Tetragonal VFe8Zn3O16 from first principles

The starting structure is that of MnZn3Fe8O16 (P-4m2), with Mn replaced by V.

VASP relaxed the atoms and the lattice in PBE+U, with PBE PAW potentials (O, V_pv, Fe_pv, Zn), a 520 eV cutoff, Gaussian smearing of 0.05 eV, U = 3.25 eV on V d, U = 5.3 eV on Fe d and 4×4×3 k-points along the computed cell's own vectors. r2SCAN was run once at that geometry, with no U, from the same starting spins. The spins are collinear and spin–orbit coupling is left out, so no moment has an orbital part. An atom's moment is the part within a sphere round it, so the atoms' moments needn't add up to the cell's. In a test, such moments on V to Ni lay typically 0.2 to 0.4 μB from measured ordered moments. In a test, a search of spin orders like the one below ended with antiparallel spins for three in four known antiferromagnets, and with parallel ones for seven in eight ferromagnets.

Computing times, on virtual CPUs of a shared Intel Xeon server
Method | k-points | Work | Runs | Total CPU time
PBE+U (VASP) | 4×4×3 | 1 cell of 28 atoms, relaxed | 9 | 11 h
r2SCAN (VASP) | 4×4×3 | 1 cell of 28 atoms, fixed geometry | 1 | 1.7 h
A total includes any relaxation, mostly from another method's geometry, and further runs for band edges, spin states, other properties or references, whose cells and meshes can differ.

In a metal, r2SCAN tends to overstate moments. The PBE+U formation energy is against the pure elements, each relaxed by the same method but with no U on V or Fe. It includes the fitted corrections of Wang et al. (2021) that the Materials Project uses: −0.687 eV for each O, −1.700 eV for each V and −2.256 eV for each Fe. In a test on known compounds, such values lay typically 0.05 eV per atom from measured enthalpies, and over 0.18 in one case of ten. It doesn't show whether the crystal is stable against other compounds.

The crystal is tetragonal, P-4m2 (No. 115), with a = 6.043 Å, c = 8.557 Å. These and the sites are of the conventional cell, and the computed one has 28 atoms.

Element | Site | Position | Spin moment in PBE+U (μB) | Spin moment in r2SCAN (μB)
O | 4k | 0.2713, 1/2, 0.3855 | 0.26 | 0.32
O | 4j | 0, 0.2336, 0.1132 | 0.24 | 0.32
O | 4k | 1/2, 0.2391, 0.1338 | 0.18 | 0.23
O | 4j | 0.2726, 0, 0.3645 | 0.24 | 0.31
V | 1b | 1/2, 1/2, 0 | −1.74 | −1.55
Fe | 4k | 1/2, 0.2493, 0.3761 | 4.30 | 4.11
Fe | 4j | 0.2446, 0, 0.1250 | 4.20 | 4.05
Zn | 1d | 0, 0, 1/2 | 0.05 | 0.05
Zn | 2g | 0, 1/2, 0.2512 | 0.05 | 0.06

Net spin moment of the 28-atom cell: PBE+U gives 37.00 μB, r2SCAN gives 37.00 μB
Formation energy: PBE+U gives −1.768 eV/atom
Volume: PBE+U gives 11.16 Å³ per atom

In PBE+U the state given has antiparallel spins that don't cancel, and no gap or one of under 0.1 eV. Its spins started with sizes of 3 μB on V and 5 μB on Fe. The crystal was first relaxed from a start with parallel spins, and two other patterns of signs were then tried at that geometry. The lower lay 18 meV per atom of Fe or V below the first state, so it was relaxed in its turn and is the one given. The first had parallel spins, with a net moment of 41.00 μB for this cell. An order that wasn't tried may lie lower. The relaxation kept the symmetry of the atoms and their starting spins. Any distortions of under 0.02 Å were then averaged out.